Relaxed structures: In2S2Te

In In2S2Te, every In atom was replaced by Ga or Sb. Each began in the structure of In2S2Te, and the atoms and the lattice relaxed within its symmetry.

Ga2S2Te (I4/mmm), held on the lattice of In2S2Te, relaxed in PBEsol (GPAW):
{"group": "I4/mmm", "cell": {"a": 4.815, "c": 9.87}, "sites": [["Ga", "4e", 0, 0, 0.3577], ["S", "4d", 0, 0.5, 0.25], ["Te", "2a", 0, 0, 0]]}
